Relaxed structures: HgSe

In HgSe, one Hg atom in 16 was replaced by Cu, Ga or In. All runs used one cell of 32 atoms, in which the atoms and the lattice relaxed.

HgSe (P42/mnm), relaxed in r2SCAN+D4:
{"group": "P4_2/mnm", "cell": {"a": 7.509, "c": 4.365}, "sites": [["Hg", "4g", 0.1838, 0.8162, 0], ["Se", "4f", 0.1791, 0.1791, 0]]}

Cu substituting for Hg in HgSe (P42/mnm), 1 in 16, spin-polarized, relaxed in r2SCAN:
{"group": "Imm2", "cell": {"a": 10.617, "b": 17.451, "c": 10.485}, "sites": [["Cu", "2a", 0, 0, 0.1759], ["Hg", "2a", 0, 0, 0.8207], ["Hg", "2b", 0, 0.5, 0.1865], ["Hg", "2b", 0, 0.5, 0.8211], ["Hg", "4d", 0, 0.2471, 0.8162], ["Hg", "4d", 0, 0.2478, 0.1884], ["Hg", "8e", 0.1799, 0.1249, 0.4864], ["Hg", "8e", 0.187, 0.3775, 0.505], ["Se", "4c", 0.1694, 0, 0.0191], ["Se", "4c", 0.1812, 0.5, 0.0027], ["Se", "4d", 0, 0.1137, 0.3041], ["Se", "4d", 0, 0.1235, 0.6757], ["Se", "4d", 0, 0.3743, 0.3249], ["Se", "4d", 0, 0.3749, 0.6826], ["Se", "8e", 0.181, 0.2505, 0.0006]]}

Cu substituting for Hg in HgSe (P42/mnm), 1 in 16, spin-polarized, relaxed in PBEsol:
{"group": "Imm2", "cell": {"a": 10.577, "b": 17.227, "c": 10.421}, "sites": [["Cu", "2a", 0, 0, 0.1785], ["Hg", "2a", 0, 0, 0.8221], ["Hg", "2b", 0, 0.5, 0.1858], ["Hg", "2b", 0, 0.5, 0.8198], ["Hg", "4d", 0, 0.2475, 0.816], ["Hg", "4d", 0, 0.2478, 0.1876], ["Hg", "8e", 0.18, 0.1249, 0.4878], ["Hg", "8e", 0.1871, 0.3779, 0.5041], ["Se", "4c", 0.1672, 0, 0.0202], ["Se", "4c", 0.179, 0.5, 0.0018], ["Se", "4d", 0, 0.1137, 0.3068], ["Se", "4d", 0, 0.1233, 0.674], ["Se", "4d", 0, 0.3743, 0.3264], ["Se", "4d", 0, 0.3749, 0.6796], ["Se", "8e", 0.179, 0.2503, 0.0003]]}

Cu substituting for Hg in HgSe (P42/mnm), 1 in 16, spin-polarized, relaxed in r2SCAN+D4:
{"group": "Imm2", "cell": {"a": 10.546, "b": 17.45, "c": 10.421}, "sites": [["Cu", "2a", 0, 0, 0.1752], ["Hg", "2a", 0, 0, 0.8194], ["Hg", "2b", 0, 0.5, 0.187], ["Hg", "2b", 0, 0.5, 0.8212], ["Hg", "4d", 0, 0.2472, 0.8161], ["Hg", "4d", 0, 0.2476, 0.1896], ["Hg", "8e", 0.1803, 0.1251, 0.486], ["Hg", "8e", 0.1875, 0.3775, 0.5049], ["Se", "4c", 0.17, 0, 0.0186], ["Se", "4c", 0.182, 0.5, 0.0031], ["Se", "4d", 0, 0.1134, 0.3032], ["Se", "4d", 0, 0.1237, 0.676], ["Se", "4d", 0, 0.3743, 0.3246], ["Se", "4d", 0, 0.375, 0.6834], ["Se", "8e", 0.1815, 0.2505, 0.0011]]}

Ga substituting for Hg in HgSe (P42/mnm), 1 in 16, relaxed in r2SCAN:
{"group": "Imm2", "cell": {"a": 10.72, "b": 17.546, "c": 10.533}, "sites": [["Ga", "2a", 0, 0, 0.1698], ["Hg", "2a", 0, 0, 0.8189], ["Hg", "2b", 0, 0.5, 0.1913], ["Hg", "2b", 0, 0.5, 0.8242], ["Hg", "4d", 0, 0.2476, 0.8131], ["Hg", "4d", 0, 0.249, 0.1829], ["Hg", "8e", 0.1834, 0.3723, 0.5061], ["Hg", "8e", 0.1836, 0.1235, 0.4939], ["Se", "4c", 0.1749, 0, 0.0157], ["Se", "4c", 0.1794, 0.5, 0.005], ["Se", "4d", 0, 0.1136, 0.3036], ["Se", "4d", 0, 0.1234, 0.6746], ["Se", "4d", 0, 0.373, 0.3244], ["Se", "4d", 0, 0.3762, 0.6835], ["Se", "8e", 0.1808, 0.2512, 0.9975]]}

Ga substituting for Hg in HgSe (P42/mnm), 1 in 16, relaxed in PBEsol:
{"group": "Imm2", "cell": {"a": 10.674, "b": 17.312, "c": 10.484}, "sites": [["Ga", "2a", 0, 0, 0.1725], ["Hg", "2a", 0, 0, 0.8232], ["Hg", "2b", 0, 0.5, 0.1895], ["Hg", "2b", 0, 0.5, 0.8203], ["Hg", "4d", 0, 0.2471, 0.8124], ["Hg", "4d", 0, 0.2493, 0.1823], ["Hg", "8e", 0.1835, 0.1232, 0.4955], ["Hg", "8e", 0.184, 0.372, 0.5054], ["Se", "4c", 0.175, 0, 0.0164], ["Se", "4c", 0.1762, 0.5, 0.0024], ["Se", "4d", 0, 0.1152, 0.3083], ["Se", "4d", 0, 0.1224, 0.6734], ["Se", "4d", 0, 0.3733, 0.326], ["Se", "4d", 0, 0.3756, 0.6802], ["Se", "8e", 0.1781, 0.2514, 0.997]]}

Ga substituting for Hg in HgSe (P42/mnm), 1 in 16, relaxed in r2SCAN+D4:
{"group": "Imm2", "cell": {"a": 10.655, "b": 17.536, "c": 10.465}, "sites": [["Ga", "2a", 0, 0, 0.1694], ["Hg", "2a", 0, 0, 0.8178], ["Hg", "2b", 0, 0.5, 0.1923], ["Hg", "2b", 0, 0.5, 0.8248], ["Hg", "4d", 0, 0.2476, 0.8127], ["Hg", "4d", 0, 0.249, 0.1835], ["Hg", "8e", 0.1838, 0.3725, 0.5063], ["Hg", "8e", 0.1838, 0.1236, 0.4931], ["Se", "4c", 0.1757, 0, 0.0152], ["Se", "4c", 0.1802, 0.5, 0.0058], ["Se", "4d", 0, 0.1136, 0.303], ["Se", "4d", 0, 0.1235, 0.6749], ["Se", "4d", 0, 0.373, 0.3242], ["Se", "4d", 0, 0.3764, 0.6845], ["Se", "8e", 0.1814, 0.2512, 0.9977]]}

In substituting for Hg in HgSe (P42/mnm), 1 in 16, relaxed in r2SCAN:
{"group": "Imm2", "cell": {"a": 10.741, "b": 17.606, "c": 10.636}, "sites": [["Hg", "2a", 0, 0, 0.8149], ["Hg", "2b", 0, 0.5, 0.186], ["Hg", "2b", 0, 0.5, 0.8191], ["Hg", "4d", 0, 0.2493, 0.8149], ["Hg", "4d", 0, 0.2502, 0.183], ["Hg", "8e", 0.1819, 0.3709, 0.5033], ["Hg", "8e", 0.185, 0.1238, 0.5022], ["In", "2a", 0, 0, 0.1713], ["Se", "4c", 0.1786, 0.5, 0.0011], ["Se", "4c", 0.1822, 0, 0.0022], ["Se", "4d", 0, 0.1208, 0.3144], ["Se", "4d", 0, 0.1248, 0.6774], ["Se", "4d", 0, 0.3743, 0.3221], ["Se", "4d", 0, 0.3756, 0.681], ["Se", "8e", 0.1793, 0.251, 0.9986]]}

In substituting for Hg in HgSe (P42/mnm), 1 in 16, relaxed in PBEsol:
{"group": "Imm2", "cell": {"a": 10.686, "b": 17.384, "c": 10.58}, "sites": [["Hg", "2a", 0, 0, 0.8166], ["Hg", "2b", 0, 0.5, 0.1864], ["Hg", "2b", 0, 0.5, 0.8176], ["Hg", "4d", 0, 0.2487, 0.8144], ["Hg", "4d", 0, 0.2504, 0.1829], ["Hg", "8e", 0.1824, 0.3707, 0.5032], ["Hg", "8e", 0.1852, 0.1236, 0.5018], ["In", "2a", 0, 0, 0.173], ["Se", "4c", 0.1758, 0.5, 0.0007], ["Se", "4c", 0.1814, 0, 0.0016], ["Se", "4d", 0, 0.1219, 0.3181], ["Se", "4d", 0, 0.1243, 0.6753], ["Se", "4d", 0, 0.3744, 0.3244], ["Se", "4d", 0, 0.3753, 0.6788], ["Se", "8e", 0.1769, 0.2511, 0.9985]]}

In substituting for Hg in HgSe (P42/mnm), 1 in 16, relaxed in r2SCAN+D4:
{"group": "Imm2", "cell": {"a": 10.669, "b": 17.609, "c": 10.555}, "sites": [["Hg", "2a", 0, 0, 0.8139], ["Hg", "2b", 0, 0.5, 0.1865], ["Hg", "2b", 0, 0.5, 0.8196], ["Hg", "4d", 0, 0.2497, 0.8151], ["Hg", "4d", 0, 0.2504, 0.1838], ["Hg", "8e", 0.1822, 0.3712, 0.5025], ["Hg", "8e", 0.185, 0.124, 0.5009], ["In", "2a", 0, 0, 0.1714], ["Se", "4c", 0.18, 0.5, 0.002], ["Se", "4c", 0.1833, 0, 0.0021], ["Se", "4d", 0, 0.121, 0.3138], ["Se", "4d", 0, 0.1251, 0.6783], ["Se", "4d", 0, 0.3745, 0.3214], ["Se", "4d", 0, 0.3758, 0.682], ["Se", "8e", 0.1804, 0.251, 0.9994]]}
